Relaxed structures from a DFT study of In on Be's site in BeO (P63mc)

They can include metastable forms and reference structures, such as a clean host or a free molecule. Learned potentials proposed many of the starting structures, and made any amorphous part.

A periodic cell (Be51InO52, net moment 1 μB), relaxed in DD-RSH-CAM:
104
Lattice="6.7271 6.991 0 -2.6908 9.3213 0 4.0363 2.3303 8.741" pbc="T T T"
In 0.015 1.551 0.021
Be 2.727 10.879 -0.001
Be 4.014 13.235 -0.001
O -0.001 6.212 1.646
O -1.34 8.548 1.649
O 1.341 8.544 1.645
O 4.035 8.54 1.65
O 1.339 3.887 1.655
O 4.028 3.872 1.653
O 2.693 6.217 1.65
O 5.365 6.218 1.655
O 0.002 10.862 1.656
O 2.704 10.877 1.651
O 5.39 10.886 1.651
O 4.027 13.217 1.651
O 6.72 8.546 2.108
Be 2.684 3.099 2.186
Be 1.345 5.445 2.179
Be 4.027 5.427 2.188
Be 0.002 7.763 2.183
Be 2.683 7.771 2.182
Be 1.356 10.093 2.179
Be 4.048 10.097 2.182
Be 2.688 12.429 2.185
Be 5.379 12.44 2.182
Be 4.033 14.77 2.177
Be 5.339 7.75 2.301
Be -1.314 10.075 2.299
Be 6.723 10.141 2.301
O 2.686 3.102 3.845
O 1.345 5.448 3.819
O 4.029 5.424 3.841
O 0.001 7.76 3.832
O 2.681 7.776 3.826
O 1.354 10.091 3.818
O 4.046 10.094 3.83
O 2.688 12.428 3.836
O 5.38 12.437 3.825
O 4.038 14.768 3.821
O 5.328 7.743 3.913
O 8.116 7.734 3.91
O 6.72 10.157 3.913
Be 2.679 6.226 4.346
Be 2.695 10.858 4.342
Be 4.045 13.217 4.342
Be 1.341 3.91 4.378
Be 4.031 3.878 4.375
Be 5.382 6.203 4.377
Be 1.339 8.543 4.361
Be 4.016 8.544 4.394
Be 6.725 8.547 4.356
Be 0.017 10.858 4.377
Be 5.369 10.895 4.393
Be 6.728 13.206 4.361
Be 5.39 15.516 4.392
O 2.668 6.24 5.974
O 5.41 6.22 5.995
O 1.335 8.547 6.011
O 4.029 8.542 6.032
O 9.42 8.518 5.995
O 6.732 8.553 6.02
O 2.691 10.839 5.971
O 5.362 10.884 6.032
O 8.053 10.9 5.996
O 4.067 13.215 5.97
O 6.733 13.209 6.011
O 5.383 15.517 6.029
O 4.036 3.883 6.064
Be 2.613 3.064 6.487
Be 4.034 5.531 6.48
Be 8.063 7.749 6.546
Be 5.393 7.778 6.547
Be 1.342 10.095 6.537
Be 6.711 10.105 6.546
Be 2.775 12.377 6.468
Be 8.075 12.44 6.538
Be 4.04 14.748 6.543
Be 2.675 7.786 6.551
Be 4.034 10.086 6.556
Be 5.4 12.434 6.551
Be 6.728 14.756 6.556
O 3.018 12.236 8.04
O 4.03 5.803 8.056
O 9.104 9.92 8.065
O 6.714 5.41 8.2
O 8.034 7.698 8.205
O 2.646 7.836 8.205
O 5.417 7.812 8.204
O 4.059 10.04 8.206
O 6.669 10.106 8.202
O 5.464 12.432 8.207
O 8.1 12.434 8.197
O 6.728 14.759 8.209
O 8.059 17.111 8.197
Be 5.407 6.296 8.724
Be 4.046 8.536 8.734
Be 9.34 8.479 8.725
Be 6.727 8.557 8.735
Be 2.751 10.807 8.722
Be 5.37 10.869 8.734
Be 7.983 10.859 8.723
Be 4.13 13.17 8.724
Be 9.396 13.306 8.724
Be 5.365 15.503 8.739

A periodic cell (Be51InO52, charge -1), relaxed in DD-RSH-CAM:
104
Lattice="6.7271 6.991 0 -2.6908 9.3213 0 4.0363 2.3303 8.741" pbc="T T T"
Be 2.731 10.871 0.005
Be 4.016 13.232 0.004
In 0.02 1.542 0.094
O 1.346 3.888 1.664
O 4.029 3.862 1.655
O 0.002 6.203 1.652
O 2.696 6.213 1.656
O 5.361 6.204 1.663
O -1.334 8.531 1.659
O 1.341 8.536 1.651
O 4.027 8.534 1.658
O 0.015 10.854 1.665
O 2.71 10.87 1.657
O 5.388 10.887 1.66
O 4.026 13.213 1.655
Be 2.682 3.087 2.187
Be 1.35 5.437 2.183
Be 4.029 5.418 2.19
Be 0.001 7.754 2.188
Be 2.685 7.767 2.186
Be 1.359 10.087 2.183
Be 4.056 10.088 2.185
Be 2.689 12.423 2.186
Be 5.378 12.433 2.186
Be 4.032 14.77 2.179
Be 5.337 7.742 2.317
Be -1.312 10.067 2.309
Be 6.726 10.139 2.316
O 6.72 8.541 2.449
O 2.683 3.089 3.847
O 4.019 5.401 3.843
O 1.353 5.455 3.823
O 0.009 7.739 3.839
O 2.667 7.771 3.832
O 1.375 10.08 3.821
O 4.054 10.086 3.837
O 2.689 12.421 3.836
O 5.372 12.448 3.829
O 4.037 14.767 3.824
O 5.248 7.691 3.941
O 8.194 7.679 3.935
O 6.719 10.243 3.942
Be 6.725 8.541 4.135
Be 2.679 6.222 4.35
Be 2.705 10.848 4.345
Be 4.043 13.221 4.344
Be 1.345 3.921 4.391
Be 4.025 3.863 4.383
Be 5.367 6.186 4.39
Be 1.338 8.533 4.367
Be 4.001 8.53 4.412
Be 0.036 10.84 4.388
Be 5.368 10.909 4.41
Be 6.731 13.197 4.367
Be 5.404 15.5 4.406
O 2.666 6.238 5.97
O 5.417 6.205 5.997
O 1.334 8.539 6.018
O 4.021 8.539 6.048
O 6.735 8.547 6.02
O 2.691 10.826 5.965
O 5.355 10.884 6.047
O 8.06 10.905 5.999
O 4.071 13.213 5.963
O 6.733 13.2 6.018
O 5.386 15.501 6.04
O 6.743 17.83 5.996
O 4.039 3.874 6.055
Be 2.616 3.057 6.495
Be 4.036 5.523 6.489
Be 5.409 7.776 6.534
Be 8.054 7.753 6.532
Be 1.343 10.091 6.543
Be 6.716 10.084 6.534
Be 2.777 12.37 6.472
Be 8.08 12.433 6.545
Be 4.039 14.739 6.548
Be 2.677 7.776 6.563
Be 4.032 10.083 6.569
Be 5.395 12.428 6.563
Be 6.728 14.748 6.564
O 4.027 5.83 8.019
O 9.074 9.895 8.027
O 3.053 12.21 7.997
O 6.718 5.403 8.201
O 8.035 7.687 8.208
O 2.642 7.83 8.214
O 5.423 7.806 8.21
O 4.058 10.028 8.217
O 6.665 10.102 8.207
O 5.469 12.431 8.217
O 8.099 12.431 8.199
O 6.73 14.752 8.215
O 8.061 17.101 8.198
Be 5.389 6.275 8.716
Be 4.048 8.526 8.736
Be 6.73 8.549 8.731
Be 9.344 8.492 8.717
Be 2.749 10.825 8.719
Be 8.003 10.842 8.715
Be 5.372 10.862 8.736
Be 4.108 13.157 8.721
Be 9.412 13.284 8.722
Be 5.363 15.497 8.739

A periodic cell (Be51InO52, charge -2, net moment 1 μB), relaxed in DD-RSH-CAM:
104
Lattice="6.7271 6.991 0 -2.6908 9.3213 0 4.0363 2.3303 8.741" pbc="T T T"
Be 5.4 10.826 0.007
Be 2.718 10.876 -0.001
Be 4.032 13.213 0
In -0.045 1.57 0.176
O 1.341 3.886 1.667
O 4.028 3.866 1.656
O 0.006 6.198 1.66
O 2.696 6.212 1.661
O 5.357 6.212 1.663
O -1.325 8.497 1.667
O 1.334 8.533 1.655
O 3.986 8.532 1.708
O 0.046 10.864 1.675
O 2.711 10.873 1.662
O 5.37 10.922 1.71
O 4.018 13.218 1.657
Be 2.681 3.085 2.187
Be 1.35 5.434 2.182
Be 4.028 5.421 2.188
Be 0 7.75 2.188
Be 2.667 7.766 2.196
Be -1.354 10.09 2.19
Be 1.361 10.085 2.181
Be 4.053 10.09 2.199
Be 2.687 12.422 2.183
Be 5.371 12.448 2.192
Be 4.032 14.775 2.172
Be 5.302 7.76 2.329
Be 6.697 10.162 2.33
O 6.672 8.572 2.466
O 2.683 3.091 3.846
O 4.018 5.401 3.842
O 1.352 5.456 3.825
O 0.009 7.741 3.843
O 2.659 7.766 3.846
O 1.374 10.072 3.818
O 2.689 12.419 3.832
O 5.371 12.458 3.837
O 4.033 14.771 3.815
O 8.177 7.687 3.908
O 4.054 10.088 3.852
O 5.234 7.687 3.955
O 6.721 10.259 3.958
Be 6.727 8.544 4.12
Be 2.7 10.841 4.343
Be 4.045 13.228 4.338
Be 1.347 3.925 4.399
Be 4.025 3.862 4.38
Be 2.677 6.221 4.356
Be 5.369 6.186 4.387
Be 1.336 8.528 4.375
Be 3.994 8.53 4.428
Be 0.024 10.83 4.365
Be 5.367 10.915 4.425
Be 6.727 13.202 4.372
Be 5.401 15.515 4.388
O 2.684 10.811 5.945
O 4.075 13.227 5.941
O 4.042 3.872 6.036
O 2.671 6.229 5.97
O 5.432 6.207 5.983
O 1.338 8.525 6.023
O 6.74 8.553 6.025
O 8.068 10.906 6
O 6.723 13.203 6.011
O 5.389 15.508 6.03
O 6.747 17.815 5.971
O 4.024 8.536 6.06
O 5.354 10.887 6.059
Be 2.631 3.043 6.488
Be 4.055 5.516 6.487
Be 5.417 7.78 6.544
Be 8.059 7.757 6.533
Be 1.346 10.081 6.537
Be 2.776 12.368 6.452
Be 8.072 12.438 6.543
Be 4.045 14.741 6.541
Be 2.686 7.758 6.59
Be 4.026 10.089 6.589
Be 6.73 10.09 6.561
Be 5.379 12.431 6.579
Be 6.726 14.748 6.562
O 3.103 12.176 7.919
O 4.09 5.862 7.988
O 9.079 9.823 7.991
O 6.729 5.405 8.193
O 8.035 7.67 8.21
O 2.65 7.805 8.227
O 5.443 7.822 8.215
O 4.062 10.018 8.228
O 6.692 10.117 8.219
O 5.464 12.438 8.225
O 8.052 12.464 8.165
O 6.726 14.756 8.212
O 8.065 17.077 8.187
Be 5.412 6.279 8.704
Be 4.045 8.515 8.738
Be 9.359 8.471 8.704
Be 6.746 8.57 8.729
Be 2.734 10.862 8.713
Be 5.385 10.863 8.733
Be 8.121 10.885 8.737
Be 4.056 13.149 8.716
Be 5.364 15.491 8.736

A periodic cell (Be51InO52, charge -3), relaxed in DD-RSH-CAM:
104
Lattice="6.7271 6.991 0 -2.6908 9.3213 0 4.0363 2.3303 8.741" pbc="T T T"
Be 4.359 8.684 0.079
Be 5.418 10.524 0.086
In -0.014 1.587 0.204
O -1.321 8.489 1.65
O 4.013 13.229 1.648
O 1.338 3.89 1.67
O 4.027 3.879 1.651
O 0.008 6.204 1.658
O 2.691 6.216 1.661
O 5.358 6.229 1.657
O 1.336 8.54 1.653
O 3.975 8.54 1.745
O 0.082 10.88 1.691
O 2.719 10.883 1.664
O 5.366 10.937 1.742
Be -1.371 10.128 2.022
Be 2.684 3.09 2.188
Be 1.345 5.441 2.177
Be 4.025 5.434 2.178
Be 0.001 7.758 2.175
Be 2.66 7.771 2.185
Be 1.369 10.09 2.176
Be 4.052 10.1 2.216
Be 2.687 12.432 2.174
Be 5.37 12.462 2.175
Be 4.035 14.787 2.158
Be 5.284 7.776 2.34
Be 6.684 10.185 2.349
O 6.643 8.596 2.459
O 2.679 3.105 3.846
O 4.016 5.411 3.836
O 1.348 5.466 3.827
O 0.003 7.752 3.834
O 2.653 7.771 3.848
O 1.37 10.073 3.811
O 2.686 12.427 3.825
O 5.368 12.469 3.829
O 4.029 14.781 3.802
O 8.159 7.705 3.912
O 4.051 10.096 3.857
O 5.231 7.691 3.956
O 6.721 10.268 3.964
Be 6.74 8.541 4.098
Be 2.692 10.84 4.332
Be 4.046 13.242 4.325
Be 1.345 3.934 4.408
Be 4.019 3.872 4.376
Be 2.672 6.231 4.362
Be 5.368 6.192 4.381
Be 1.33 8.534 4.373
Be 3.991 8.535 4.431
Be 0.009 10.833 4.351
Be 5.365 10.926 4.428
Be 6.718 13.215 4.369
Be 5.396 15.537 4.373
O 2.67 10.803 5.916
O 4.071 13.245 5.918
O 4.039 3.879 6.023
O 2.668 6.237 5.969
O 5.429 6.216 5.971
O 1.325 8.532 6.013
O 6.736 8.556 6.027
O 5.346 10.9 6.049
O 8.069 10.914 6.003
O 6.713 13.212 6.004
O 5.384 15.515 6.022
O 6.741 17.82 5.958
O 4.028 8.547 6.05
Be 2.772 12.366 6.41
Be 2.629 3.046 6.494
Be 4.052 5.528 6.49
Be 5.416 7.791 6.548
Be 8.05 7.766 6.526
Be 1.337 10.086 6.528
Be 8.061 12.447 6.546
Be 4.04 14.75 6.531
Be 2.686 7.772 6.612
Be 4.023 10.103 6.591
Be 6.727 10.091 6.591
Be 5.361 12.436 6.587
Be 6.72 14.755 6.559
O 3.139 12.134 7.835
O 4.103 5.884 7.979
O 9.097 9.804 7.986
O 8.014 12.495 8.143
O 6.726 5.418 8.178
O 8.03 7.671 8.205
O 5.442 7.822 8.215
O 2.656 7.883 8.194
O 4.064 10.021 8.223
O 6.649 10.088 8.191
O 5.452 12.448 8.223
O 6.718 14.769 8.206
O 8.054 17.093 8.177
Be 5.411 6.289 8.692
Be 4.026 8.515 8.719
Be 9.352 8.469 8.687
Be 6.738 8.596 8.711
Be 2.739 10.868 8.681
Be 5.399 10.863 8.715
Be 3.979 13.153 8.717
Be 6.739 13.214 8.732
Be 5.359 15.496 8.725
Be 8.084 15.549 8.719

A periodic cell (Be51InO52, charge -4, net moment 1 μB), relaxed in DD-RSH-CAM:
104
Lattice="6.7271 6.991 0 -2.6908 9.3213 0 4.0363 2.3303 8.741" pbc="T T T"
Be -0.249 10.908 0.022
Be 4.406 8.667 0.071
Be 5.462 10.485 0.081
In 0.031 1.542 0.257
O 4.016 13.224 1.65
O 1.358 3.922 1.711
O 4.028 3.868 1.655
O 0.009 6.202 1.661
O 2.694 6.223 1.666
O 5.339 6.189 1.694
O -1.311 8.477 1.702
O 1.338 8.536 1.662
O 3.984 8.545 1.738
O 0.089 10.877 1.734
O 2.728 10.878 1.665
O 5.371 10.928 1.736
Be -1.33 10.094 2.133
Be 2.684 3.095 2.195
Be 4.017 5.422 2.18
Be 1.35 5.452 2.177
Be 0.008 7.747 2.179
Be 2.67 7.775 2.175
Be 1.379 10.085 2.169
Be 4.059 10.098 2.214
Be 2.69 12.428 2.166
Be 5.375 12.455 2.166
Be 4.034 14.78 2.167
Be 5.314 7.763 2.294
Be 6.71 10.171 2.313
O 6.682 8.581 2.47
O 4.01 5.407 3.838
O 1.343 5.474 3.825
O 0.013 7.746 3.846
O 2.662 7.774 3.842
O 1.381 10.07 3.812
O 2.686 12.427 3.82
O 5.371 12.468 3.827
O 4.032 14.778 3.81
O 2.682 3.105 3.851
O 5.242 7.696 3.943
O 8.176 7.694 3.91
O 4.054 10.095 3.855
O 6.716 10.263 3.954
Be 6.734 8.545 4.117
Be 2.697 10.839 4.332
Be 4.05 13.24 4.324
Be 1.335 3.94 4.393
Be 4.019 3.873 4.378
Be 2.667 6.234 4.353
Be 5.368 6.197 4.374
Be 1.34 8.531 4.375
Be 4.002 8.533 4.429
Be 0.024 10.832 4.351
Be 5.367 10.924 4.429
Be 6.719 13.212 4.379
Be 5.405 15.527 4.383
O 2.648 6.243 5.942
O 2.667 10.803 5.91
O 4.075 13.254 5.905
O 6.747 17.819 5.944
O 4.036 3.882 6.011
O 5.434 6.215 5.958
O 1.328 8.53 6.004
O 4.03 8.547 6.049
O 6.738 8.551 6.022
O 5.339 10.9 6.045
O 8.051 10.931 5.974
O 6.712 13.213 6.01
O 5.395 15.521 6.019
Be 2.771 12.377 6.401
Be 2.61 3.057 6.467
Be 4.037 5.536 6.467
Be 8.061 7.778 6.55
Be 1.336 10.084 6.524
Be 8.063 12.446 6.546
Be 4.048 14.756 6.526
Be 2.693 7.769 6.621
Be 5.411 7.78 6.568
Be 4.015 10.113 6.614
Be 6.722 10.09 6.602
Be 5.35 12.432 6.62
Be 6.724 14.752 6.563
O 3.185 12.135 7.801
O 4.041 5.958 7.907
O 8.984 9.816 7.91
O 6.751 5.441 8.153
O 8.042 7.675 8.214
O 5.439 7.803 8.223
O 2.646 7.917 8.191
O 4.045 10.03 8.235
O 6.602 10.067 8.187
O 5.487 12.43 8.223
O 8.053 12.476 8.152
O 6.726 14.758 8.205
O 8.035 17.079 8.153
Be 5.366 6.202 8.694
Be 4.024 8.524 8.711
Be 9.396 8.55 8.693
Be 6.731 8.582 8.705
Be 2.658 10.947 8.698
Be 5.376 10.873 8.707
Be 6.75 13.193 8.725
Be 5.367 15.502 8.718
Be 8.078 15.557 8.71

A periodic cell (Be51InO52, charge -5), relaxed in DD-RSH-CAM:
104
Lattice="6.7271 6.991 0 -2.6908 9.3213 0 4.0363 2.3303 8.741" pbc="T T T"
Be 5.676 6.492 0.049
Be 4.322 8.607 0.008
Be -1.527 8.755 0.003
Be 5.471 10.476 0.056
Be -0.398 10.994 0.05
In 0.004 1.549 0.291
O 4.023 3.857 1.656
O 0.002 6.208 1.666
O 2.693 6.224 1.672
O 5.343 6.175 1.741
O -1.314 8.497 1.74
O 1.336 8.538 1.667
O 3.98 8.548 1.744
O 0.05 10.867 1.742
O 2.721 10.879 1.659
O 5.361 10.925 1.739
O 4.016 13.228 1.657
O 1.369 3.928 1.75
Be 1.37 10.086 2.148
Be 2.683 3.097 2.206
Be 4.016 5.416 2.161
Be 1.351 5.456 2.159
Be 0.009 7.748 2.166
Be 2.671 7.773 2.167
Be 4.052 10.097 2.208
Be 2.687 12.429 2.157
Be 5.375 12.452 2.157
Be 4.033 14.775 2.192
Be 5.327 7.751 2.277
Be -1.304 10.063 2.276
Be 6.723 10.155 2.283
O 6.726 8.548 2.465
O 4.007 5.403 3.838
O 1.338 5.477 3.814
O 0.02 7.742 3.845
O 2.662 7.775 3.834
O 1.389 10.07 3.805
O 2.689 12.425 3.817
O 5.374 12.464 3.824
O 4.042 14.771 3.824
O 2.688 3.098 3.857
O 5.245 7.705 3.943
O 8.193 7.68 3.932
O 4.051 10.097 3.855
O 6.709 10.251 3.945
Be 6.721 8.551 4.159
Be 2.662 6.233 4.334
Be 2.702 10.842 4.34
Be 4.053 13.231 4.33
Be 1.328 3.943 4.374
Be 4.025 3.873 4.382
Be 5.37 6.199 4.37
Be 1.345 8.529 4.374
Be 3.999 8.533 4.431
Be 0.043 10.828 4.362
Be 5.368 10.92 4.428
Be 6.723 13.21 4.374
Be 5.417 15.509 4.404
O 2.636 6.244 5.91
O 5.444 6.209 5.945
O 2.674 10.815 5.921
O 8.047 10.939 5.948
O 4.081 13.242 5.903
O 6.762 17.81 5.931
O 4.042 3.881 6.011
O 1.333 8.529 5.997
O 4.024 8.543 6.042
O 6.737 8.558 5.995
O 5.348 10.892 6.039
O 6.717 13.216 5.997
O 5.401 15.512 6.014
Be 2.606 3.05 6.444
Be 4.031 5.545 6.442
Be 2.786 12.38 6.431
Be 1.339 10.08 6.527
Be 8.066 12.451 6.528
Be 4.055 14.751 6.527
Be 2.703 7.761 6.629
Be 5.405 7.773 6.603
Be 8.059 7.79 6.598
Be 4.022 10.108 6.636
Be 6.736 10.086 6.606
Be 5.363 12.421 6.63
Be 6.727 14.754 6.563
O 3.997 6.02 7.845
O 8.925 9.785 7.848
O 3.215 12.16 7.835
O 6.76 5.415 8.136
O 8.072 12.472 8.136
O 8.045 17.069 8.136
O 7.954 7.636 8.176
O 5.417 7.839 8.208
O 2.633 7.937 8.191
O 4.08 10.028 8.222
O 6.635 10.084 8.203
O 5.558 12.391 8.192
O 6.728 14.758 8.198
Be 5.289 5.952 8.738
Be 4.038 8.532 8.689
Be 6.734 8.55 8.68
Be 5.374 10.873 8.689
Be 6.762 13.19 8.706
Be 5.349 15.517 8.695
Be 8.069 15.573 8.704

A periodic cell (Be51InO52, charge -3), relaxed in r2SCAN:
104
Lattice="6.7271 6.991 0 -2.6908 9.3213 0 4.0363 2.3303 8.741" pbc="T T T"
Be 4.342 8.673 0.067
Be 5.423 10.523 0.083
In -0.027 1.584 0.202
O 4.012 13.228 1.648
O 1.335 3.887 1.667
O 4.027 3.879 1.652
O 0.009 6.202 1.657
O 2.692 6.218 1.66
O 5.359 6.23 1.655
O -1.322 8.488 1.653
O 1.335 8.539 1.651
O 3.972 8.54 1.739
O 0.077 10.879 1.686
O 2.72 10.881 1.663
O 5.366 10.937 1.735
Be -1.379 10.125 2.019
Be 2.681 3.09 2.184
Be 1.346 5.441 2.176
Be 4.024 5.434 2.177
Be 0.002 7.757 2.177
Be 2.659 7.771 2.187
Be 1.368 10.087 2.173
Be 4.056 10.097 2.212
Be 2.688 12.43 2.172
Be 5.37 12.463 2.172
Be 4.035 14.787 2.159
Be 5.284 7.776 2.332
Be 6.683 10.183 2.341
O 6.642 8.596 2.465
O 2.679 3.103 3.84
O 4.018 5.408 3.832
O 1.35 5.465 3.823
O 0.003 7.751 3.834
O 2.653 7.772 3.849
O 1.369 10.075 3.807
O 2.683 12.427 3.823
O 5.366 12.468 3.827
O 4.027 14.782 3.799
O 8.158 7.704 3.907
O 4.052 10.095 3.855
O 5.232 7.692 3.958
O 6.723 10.27 3.967
Be 6.737 8.545 4.134
Be 0.009 10.832 4.347
Be 2.691 10.841 4.33
Be 4.044 13.242 4.322
Be 1.348 3.933 4.406
Be 4.019 3.871 4.373
Be 2.676 6.231 4.359
Be 5.37 6.193 4.382
Be 1.329 8.536 4.374
Be 3.992 8.537 4.433
Be 5.364 10.925 4.429
Be 6.718 13.212 4.367
Be 5.394 15.537 4.372
O 2.669 10.801 5.916
O 4.072 13.247 5.915
O 4.04 3.88 6.025
O 2.668 6.237 5.967
O 5.434 6.216 5.973
O 1.326 8.529 6.013
O 6.739 8.562 6.019
O 8.072 10.917 6.002
O 6.712 13.211 6.001
O 5.386 15.514 6.021
O 6.745 17.818 5.955
O 4.026 8.547 6.054
O 5.346 10.902 6.051
Be 2.767 12.371 6.409
Be 2.636 3.048 6.49
Be 4.052 5.522 6.49
Be 5.414 7.792 6.548
Be 8.056 7.766 6.525
Be 1.34 10.086 6.53
Be 8.062 12.449 6.546
Be 4.04 14.749 6.534
Be 2.686 7.767 6.617
Be 4.021 10.107 6.599
Be 6.73 10.101 6.589
Be 5.359 12.439 6.592
Be 6.721 14.753 6.561
O 3.142 12.137 7.832
O 4.109 5.9 7.974
O 9.082 9.79 7.977
O 8.013 12.499 8.141
O 6.725 5.413 8.182
O 8.027 7.668 8.204
O 5.447 7.828 8.213
O 2.656 7.867 8.203
O 4.064 10.023 8.229
O 6.667 10.103 8.199
O 5.452 12.452 8.229
O 6.717 14.771 8.209
O 8.056 17.091 8.18
Be 5.416 6.288 8.699
Be 4.029 8.512 8.721
Be 9.357 8.466 8.694
Be 6.746 8.6 8.714
Be 2.726 10.881 8.692
Be 5.398 10.867 8.717
Be 3.976 13.155 8.721
Be 6.742 13.217 8.735
Be 5.357 15.494 8.728
Be 8.084 15.544 8.722
